Orthorhombic TaNb2C from first principles

This crystal was derived from HfTi2C (Cmmm) by replacing Hf by Ta, then replacing Ti by Nb.

Method
PBEsol: plane-wave DFT (VASP), gave the structure
PET-OMat-S: machine-learned potential, relaxed for itself
r2SCAN: meta-GGA DFT (VASP), relaxed for itself

Computing times, on virtual CPUs of a shared AMD EPYC server
Method | k-points | One run
PBEsol (VASP) | 9×9×12 | not given
r2SCAN (VASP) | 9×9×12 | not given
RPA@r2SCAN (VASP) | n/a | not given
PET-OMat-S | n/a | under 1 s on 1 CPU
PBEsol+DMFT (w2dynamics) | 16×12×12 | 13 min on 8 CPUs
One run is the wall time to compute the 4-atom cell from scratch, at fixed geometry with those k-points, plus any analysis of its bands, orbitals and charges, which differs between methods. The RPA's time for a cell covers about twenty starts of its program, on the primitive cell and several k-meshes, which count as one run. DMFT's k-points and times are for primitive cells, which can have fewer atoms, and one run covers its bands and all the iterations of its loop.

A machine-learned potential finds that this structure, once disturbed, distorts and gains at least 56 meV per atom. The formation energy's elemental references include diamond-cubic C. The Fermi velocity is from interpolated bands, which at times puts it 10 to 20% too low. The density of states is a broadened average over interpolated bands, and can be 20% or more from the value at the Fermi level itself.

Structure
The crystal is orthorhombic, Cmmm (No. 65), with a = 4.589 Å, b = 8.752 Å, c = 2.963 Å. Its sites are C 2b (0, 1/2, 0); Nb 4j (0, 0.328, 1/2); Ta 2a (0, 0, 0).

Properties
Formation energy (eV/atom): PBEsol gives −0.309, PET-OMat-S gives −0.264, r2SCAN gives −0.360
Volume per atom (Å³): PBEsol gives 14.88, PET-OMat-S gives 15.48, r2SCAN gives 15.21
Density of states at E_F (states/eV per atom): PBEsol gives 0.55, r2SCAN gives 0.49
Highest phonon at Γ (cm⁻¹): PBEsol gives 763, PET-OMat-S gives 715, r2SCAN gives 752
Mean Fermi velocity (10⁵ m/s): PBEsol gives 3.9, r2SCAN gives 4.2

It has no band gap in PBEsol, and the states at the Fermi level are mainly Nb d and Ta d. Dynamical mean-field theory (PBEsol+DMFT in w2dynamics; U = 3 eV and J = 0.48 eV on Nb d) describes the paramagnet at 600 K. Such results depend on U and J. The paramagnet is a Fermi liquid. It has a mass enhancement of 1.1 and no large unscreened d moment.

Stability
At 0 K, PBEsol finds it unstable against strain. The RPA's numerical error is about 5 meV per atom in a crystal with a clear gap and 15 in one without, or at times three times that, so it doesn't resolve smaller differences. In RPA@r2SCAN (VASP), at the PBEsol geometry and so with some strain energy, this crystal's formation energy from the elements is −0.319 eV/atom.